Au2GeSb (R3m)

Au2GeSb was derived from Au2GaSb (R3m) by replacing Ga by Ge.

We optimised the atoms and lattice with plane-wave PBEsol, keeping the symmetry. For comparison we relaxed it with the hybrid HSE06.

Computing times, on virtual CPUs of a shared AMD EPYC server
Method | k-points | One run
PBEsol | 11×11×11 | 42 s on 1 CPU
r2SCAN | 11×11×11 | 80 s on 1 CPU
HSE06 | 9×9×9 | 45 s on 8 CPUs
HISS+SOC | 9×9×9 | 3 min on 16 CPUs
One run is the wall time to compute the 4-atom cell from scratch, at fixed geometry with those k-points, plus any analysis of its bands, orbitals and charges, which differs between methods.

A machine-learned potential finds that this structure, once disturbed, distorts and gains at least 7 meV per atom. The plasma energy is the unscreened one, from the bands' slopes on the Fermi surface, which was sampled on a fine grid of its own, and not on the k-mesh. It is not the plasmon's energy, which is shifted by transitions between bands. Among metals that have been measured, Drude fits to optical data mostly come within 10% of such values for simple and noble metals. They are up to about 40% lower for transition metals and their compounds, and lower still for strongly correlated ones. The mean over directions is a root mean square. Spin-orbit coupling can matter with Au: in tests on metals with 5d elements, it lowered the plasma energy by 5% typically and 17% at most. The product ρλ of resistivity and mean free path follows from the Fermi surface alone, which was sampled on a fine grid of its own, and not on the k-mesh. It assumes one mean free path λ for all electrons, and gives neither ρ nor λ by itself. The smaller it is, the less resistivity a thin film's or wire's surfaces add. As a guide to real films it is rough: among metals that have been measured, fits to resistivity against thickness match it for some, and are larger for most, at times tenfold. The mean over directions is a harmonic one. Spin-orbit coupling can matter with Au: in tests on W and Pt, it raised ρλ by 10 to 25%. HSE06 tends to make a metal's bands too wide and its moments too large, so a GGA is often nearer to measurement.

The crystal is trigonal (R3m). Its primitive cell in POSCAR format:
Au2GeSb
1.0
-3.9611 0 0
1.9805 -3.4304 0
1.9805 1.1435 6.2562
Ge Sb Au
1 1 2
Direct
0.1884 0.5942 0.7826
0.8478 0.4239 0.2718
0.0025 0.0012 0.0037
0.7007 0.8503 0.551

Property | Method and value
Formation energy (eV/atom) | PBEsol gives 0.025, HSE06 gives 0.112
Volume per atom (Å³) | PBEsol gives 21.25, HSE06 gives 21.80
Drude plasma energy (mean over directions), in eV | PBEsol gives 7.03
Resistivity times mean free path, ρλ (mean over directions), in 10⁻¹⁶ Ω m² | PBEsol gives 9.89

It has no band gap in PBEsol. It has none in HSE06 or HISS+SOC either.

At 0 K, PBEsol finds no imaginary vibration at the zone centre. In PBEsol it is unstable against its elements.